Relaxed structures: ZrPtGa

In ZrPtGa, one Zr atom in 12 was replaced by Sc, Y or Hf. All runs used one cell of 36 atoms, in which the atoms and the lattice relaxed.

ZrPtGa (P-62c), relaxed in r2SCAN:
{"group": "P-62c", "cell": {"a": 7.154, "c": 7.126}, "sites": [["Ga", "6g", 0, 0.2666, 0], ["Pt", "2b", 0, 0, 0.25], ["Pt", "4f", "1/3", "2/3", 0.0311], ["Zr", "6h", 0.0216, 0.6132, 0.75]]}

ZrPtGa (P-62c), relaxed in PBEsol:
{"group": "P-62c", "cell": {"a": 7.122, "c": 7.043}, "sites": [["Ga", "6g", 0, 0.7324, 0], ["Pt", "2b", 0, 0, 0.25], ["Pt", "4f", "1/3", "2/3", 0.5324], ["Zr", "6h", 0.023, 0.4089, 0.25]]}

ZrPtGa (P-62c), relaxed in HSE06:
{"group": "P-62c", "cell": {"a": 7.155, "c": 7.087}, "sites": [["Ga", "6g", 0, 0.2668, 0], ["Pt", "2b", 0, 0, 0.25], ["Pt", "4f", "1/3", "2/3", 0.0326], ["Zr", "6h", 0.0219, 0.6127, 0.75]]}

Sc substituting for Zr in ZrPtGa (P-62c), 1 in 12, relaxed in r2SCAN:
36
Lattice="7.1608 -0.0026 0 -3.5826 6.2082 0 0 0 14.1937" pbc="T T T"
Ga 5.254 0.006 0.017
Ga 0.94 1.658 0.023
Ga -2.615 4.536 0.002
Pt 3.576 2.064 0.19
Sc -1.33 2.511 1.774
Zr 2.038 3.787 1.774
Zr -0.726 6.083 1.774
Pt 3.591 6.169 1.774
Pt 3.576 2.064 3.359
Ga 5.254 0.006 3.531
Ga 0.94 1.658 3.525
Ga -2.615 4.536 3.546
Pt 0.006 4.147 3.751
Pt -0.002 0.003 5.305
Zr 2.841 0.121 5.313
Zr 5.637 2.403 5.301
Zr 2.261 3.68 5.314
Pt -0.001 4.142 6.897
Ga 5.254 0.005 7.091
Ga 0.951 1.656 7.089
Ga -2.63 4.559 7.086
Pt 3.579 2.072 7.299
Pt -0.001 0.004 8.871
Zr -1.318 2.529 8.871
Zr 2.055 3.807 8.871
Zr -0.741 6.091 8.871
Pt 3.579 2.072 10.443
Ga 5.254 0.005 10.651
Ga 0.951 1.656 10.653
Ga -2.63 4.559 10.656
Pt -0.001 4.142 10.845
Pt -0.002 0.003 12.437
Zr 2.841 0.121 12.429
Zr 5.637 2.403 12.441
Zr 2.261 3.68 12.429
Pt 0.006 4.147 13.992

Sc substituting for Zr in ZrPtGa (P-62c), 1 in 12, relaxed in PBEsol:
36
Lattice="7.1296 -0.0026 0 -3.567 6.1814 0 0 0 14.0259" pbc="T T T"
Ga 5.223 0.004 0.015
Ga 0.941 1.657 0.021
Ga -2.601 4.512 0.002
Pt 3.562 2.055 0.2
Sc -1.317 2.504 1.753
Zr 2.024 3.779 1.753
Zr -0.725 6.048 1.753
Pt 3.574 6.147 1.753
Pt 3.562 2.055 3.307
Ga 5.223 0.004 3.491
Ga 0.941 1.657 3.485
Ga -2.601 4.512 3.505
Pt 0.006 4.128 3.715
Pt -0.002 0.003 5.245
Zr 5.604 2.387 5.239
Zr 2.828 0.13 5.251
Zr 2.26 3.66 5.251
Pt -0.001 4.124 6.805
Ga 5.223 0.005 7.008
Ga 0.951 1.655 7.006
Ga -2.615 4.531 7.003
Pt 3.563 2.062 7.223
Pt -0.001 0.004 8.766
Zr -1.303 2.523 8.766
Zr 2.038 3.796 8.766
Zr -0.739 6.055 8.766
Pt 3.563 2.062 10.309
Ga 5.223 0.005 10.525
Ga 0.951 1.655 10.527
Ga -2.615 4.531 10.53
Pt -0.001 4.124 10.728
Pt -0.002 0.003 12.288
Zr 2.828 0.13 12.281
Zr 5.604 2.387 12.293
Zr 2.26 3.66 12.282
Pt 0.006 4.128 13.817

Sc substituting for Zr in ZrPtGa (P-62c), 1 in 12, relaxed in HSE06:
36
Lattice="7.1675 -0.003 0 -3.5864 6.214 0 0 0 14.1008" pbc="T T T"
Ga 5.256 0.005 0.016
Ga 0.943 1.661 0.022
Ga -2.616 4.539 0.001
Pt 3.578 2.066 0.193
Sc -1.33 2.515 1.763
Zr 2.037 3.791 1.763
Zr -0.729 6.089 1.763
Pt 3.594 6.171 1.763
Pt 3.578 2.066 3.332
Ga 5.256 0.005 3.509
Ga 0.943 1.661 3.503
Ga -2.616 4.539 3.524
Pt 0.007 4.152 3.737
Pt -0.002 0.003 5.273
Zr 2.846 0.121 5.277
Zr 5.641 2.406 5.265
Zr 2.263 3.681 5.278
Pt -0.001 4.146 6.843
Ga 5.256 0.004 7.045
Ga 0.953 1.66 7.043
Ga -2.631 4.561 7.039
Pt 3.582 2.073 7.26
Pt 0 0.004 8.813
Zr -1.322 2.535 8.813
Zr 2.054 3.808 8.813
Zr -0.738 6.095 8.813
Pt 3.582 2.073 10.366
Ga 5.256 0.004 10.581
Ga 0.953 1.66 10.583
Ga -2.631 4.561 10.587
Pt -0.001 4.146 10.783
Zr 2.846 0.121 12.349
Zr 2.263 3.681 12.348
Pt -0.002 0.003 12.353
Zr 5.641 2.406 12.361
Pt 0.007 4.152 13.889

Y substituting for Zr in ZrPtGa (P-62c), 1 in 12, relaxed in r2SCAN:
36
Lattice="7.1847 0.0024 0 -3.5903 6.2098 0 0 0 14.2827" pbc="T T T"
Pt 3.552 2.058 0.1
Y -1.358 2.542 1.785
Zr 2.052 3.769 1.785
Zr -0.712 6.104 1.785
Pt 3.635 6.116 1.785
Pt 3.552 2.058 3.47
Ga 0.943 1.634 3.578
Ga -2.624 4.565 3.643
Ga 1.697 6.198 3.58
Pt 0.026 4.162 3.822
Pt -0.004 0.008 5.388
Zr 2.847 0.118 5.373
Zr 5.671 2.413 5.37
Zr 2.264 3.698 5.374
Pt 0.001 4.147 6.955
Ga 5.264 0.011 7.157
Ga 0.962 1.666 7.155
Ga -2.634 4.557 7.154
Pt 3.593 2.078 7.346
Pt 0.001 0.006 8.927
Zr -1.32 2.532 8.927
Zr 2.064 3.812 8.927
Zr -0.74 6.098 8.927
Pt 3.593 2.078 10.508
Ga 5.264 0.011 10.696
Ga 0.962 1.666 10.698
Ga -2.634 4.557 10.7
Pt 0.001 4.147 10.898
Pt -0.004 0.008 12.466
Zr 2.847 0.118 12.481
Zr 5.671 2.413 12.483
Zr 2.264 3.698 12.48
Pt 0.026 4.162 14.032
Ga -2.624 4.565 14.21
Ga 0.943 1.634 14.276
Ga 1.697 6.198 14.274

Y substituting for Zr in ZrPtGa (P-62c), 1 in 12, relaxed in PBEsol:
36
Lattice="7.1523 0.0026 0 -3.5739 6.1812 0 0 0 14.1127" pbc="T T T"
Pt 3.54 2.049 0.12
Y -1.341 2.531 1.764
Zr 2.038 3.761 1.764
Zr -0.709 6.064 1.764
Pt 3.617 6.096 1.764
Pt 3.54 2.049 3.408
Ga 0.943 1.633 3.537
Ga 1.683 6.17 3.537
Ga -2.608 4.538 3.599
Pt 0.025 4.141 3.785
Pt -0.005 0.009 5.325
Zr 2.834 0.128 5.308
Zr 5.634 2.396 5.307
Zr 2.263 3.675 5.309
Pt 0 4.127 6.862
Ga 5.231 0.01 7.073
Ga 0.962 1.665 7.07
Ga -2.619 4.529 7.068
Pt 3.577 2.068 7.272
Pt 0 0.006 8.82
Zr -1.305 2.524 8.82
Zr 2.047 3.8 8.82
Zr -0.739 6.06 8.82
Pt 3.577 2.068 10.369
Ga 5.231 0.01 10.568
Ga 0.962 1.665 10.571
Ga -2.619 4.529 10.573
Pt 0 4.127 10.779
Pt -0.005 0.009 12.316
Zr 2.834 0.128 12.333
Zr 5.634 2.396 12.334
Zr 2.263 3.675 12.332
Pt 0.025 4.141 13.856
Ga -2.608 4.538 14.042
Ga 0.943 1.633 14.104
Ga 1.683 6.17 14.104

Y substituting for Zr in ZrPtGa (P-62c), 1 in 12, relaxed in HSE06:
36
Lattice="7.1919 0.0013 0 -3.5948 6.2166 0 0 0 14.1821" pbc="T T T"
Pt 3.556 2.06 0.101
Y -1.359 2.547 1.773
Zr 2.052 3.775 1.773
Zr -0.717 6.109 1.773
Pt 3.635 6.124 1.773
Pt 3.556 2.06 3.444
Ga 0.944 1.638 3.551
Ga -2.625 4.568 3.617
Ga 1.693 6.203 3.555
Pt 0.026 4.166 3.803
Zr 2.848 0.115 5.332
Zr 5.68 2.414 5.331
Zr 2.265 3.703 5.333
Pt -0.004 0.009 5.35
Pt 0 4.15 6.898
Ga 5.267 0.008 7.107
Ga 0.963 1.669 7.105
Ga -2.635 4.561 7.102
Pt 3.597 2.079 7.294
Pt 0.001 0.006 8.864
Zr -1.324 2.538 8.864
Zr 2.064 3.811 8.864
Zr -0.737 6.104 8.864
Pt 3.597 2.079 10.434
Ga 5.267 0.008 10.621
Ga 0.963 1.669 10.623
Ga -2.635 4.561 10.626
Pt 0 4.15 10.829
Pt -0.004 0.009 12.377
Zr 2.848 0.115 12.396
Zr 5.68 2.414 12.397
Zr 2.265 3.703 12.395
Pt 0.026 4.166 13.924
Ga -2.625 4.568 14.11
Ga 0.944 1.638 14.177
Ga 1.693 6.203 14.173

Hf substituting for Zr in ZrPtGa (P-62c), 1 in 12, relaxed in r2SCAN:
36
Lattice="7.1493 -0.0028 0 -3.577 6.1973 0 0 0 14.2373" pbc="T T T"
Ga 5.238 -0.003 0
Ga 0.959 1.654 0.002
Ga 4.524 4.544 0.013
Pt 3.588 2.068 0.237
Pt 7.137 0.015 1.78
Hf -1.303 2.529 1.78
Zr 2.035 3.802 1.78
Zr -0.739 6.064 1.78
Pt 3.588 2.068 3.322
Ga 4.524 4.544 3.547
Ga 5.238 -0.003 3.559
Ga 0.959 1.654 3.557
Pt -0.008 4.123 3.767
Pt 7.148 -0.003 5.331
Zr 2.843 0.132 5.336
Zr 5.608 2.393 5.332
Zr 2.269 3.661 5.336
Pt -0.001 4.13 6.896
Ga 5.245 -0.002 7.115
Ga 0.951 1.649 7.115
Ga -2.624 4.545 7.114
Pt 3.574 2.063 7.34
Zr -1.307 2.529 8.898
Zr 2.037 3.798 8.898
Zr -0.734 6.062 8.898
Pt -3.577 6.196 8.898
Pt 3.574 2.063 10.456
Ga 5.245 -0.002 10.681
Ga 0.951 1.649 10.682
Ga -2.624 4.545 10.683
Pt -0.001 4.13 10.901
Pt 7.148 -0.003 12.466
Zr 2.843 0.132 12.46
Zr 5.608 2.393 12.465
Zr 2.269 3.661 12.461
Pt -0.008 4.123 14.03

Hf substituting for Zr in ZrPtGa (P-62c), 1 in 12, relaxed in PBEsol:
36
Lattice="7.1185 -0.0026 0 -3.5615 6.1703 0 0 0 14.0749" pbc="T T T"
Ga 0.959 1.652 0.001
Ga 4.507 4.52 0.01
Ga 1.647 6.166 -0.001
Pt 3.571 2.059 0.24
Pt 7.107 0.014 1.759
Hf -1.289 2.523 1.759
Zr 2.02 3.79 1.759
Zr -0.736 6.03 1.759
Pt 3.571 2.059 3.278
Ga 0.959 1.652 3.518
Ga 4.507 4.52 3.509
Ga 1.647 6.166 3.52
Pt -0.007 4.106 3.735
Pt 7.117 -0.002 5.272
Zr 2.83 0.14 5.276
Zr 5.577 2.378 5.272
Zr 2.267 3.642 5.276
Pt -0.001 4.112 6.808
Ga 5.215 -0.002 7.035
Ga 0.951 1.649 7.035
Ga -2.609 4.519 7.034
Pt 3.559 2.054 7.266
Zr -1.292 2.522 8.797
Zr 2.02 3.786 8.797
Zr -0.732 6.026 8.797
Pt -3.561 6.169 8.797
Pt 3.559 2.054 10.328
Ga 5.215 -0.002 10.558
Ga 0.951 1.649 10.559
Ga -2.609 4.519 10.56
Pt -0.001 4.112 10.786
Pt 7.117 -0.002 12.322
Zr 2.83 0.14 12.317
Zr 5.577 2.378 12.322
Zr 2.267 3.642 12.318
Pt -0.007 4.106 13.859

Hf substituting for Zr in ZrPtGa (P-62c), 1 in 12, relaxed in HSE06:
36
Lattice="7.1518 -0.0026 0 -3.5781 6.1992 0 0 0 14.1641" pbc="T T T"
Ga 0.959 1.654 0
Ga -2.625 4.548 0.007
Ga 1.662 6.196 -0.001
Pt 3.585 2.067 0.24
Pt 7.143 0.008 1.771
Hf -1.305 2.534 1.771
Zr 2.033 3.798 1.771
Zr -0.733 6.065 1.771
Pt 3.585 2.067 3.301
Ga 0.959 1.654 3.541
Ga -2.625 4.548 3.534
Ga 1.662 6.196 3.542
Pt -0.006 4.127 3.762
Pt -0.001 0 5.307
Zr 2.848 0.134 5.31
Zr 5.607 2.397 5.306
Zr 2.269 3.659 5.31
Pt -0.001 4.132 6.851
Ga 5.245 -0.002 7.08
Ga 0.953 1.652 7.08
Ga -2.624 4.545 7.079
Pt 3.575 2.064 7.313
Pt 0 0 8.853
Zr -1.308 2.536 8.853
Zr 2.034 3.796 8.853
Zr -0.73 6.063 8.853
Pt 3.575 2.064 10.392
Ga 5.245 -0.002 10.625
Ga 0.953 1.652 10.625
Ga -2.624 4.545 10.626
Pt -0.001 4.132 10.854
Pt -0.001 0 12.398
Zr 2.848 0.134 12.395
Zr 5.607 2.397 12.399
Zr 2.269 3.659 12.395
Pt -0.006 4.127 13.943
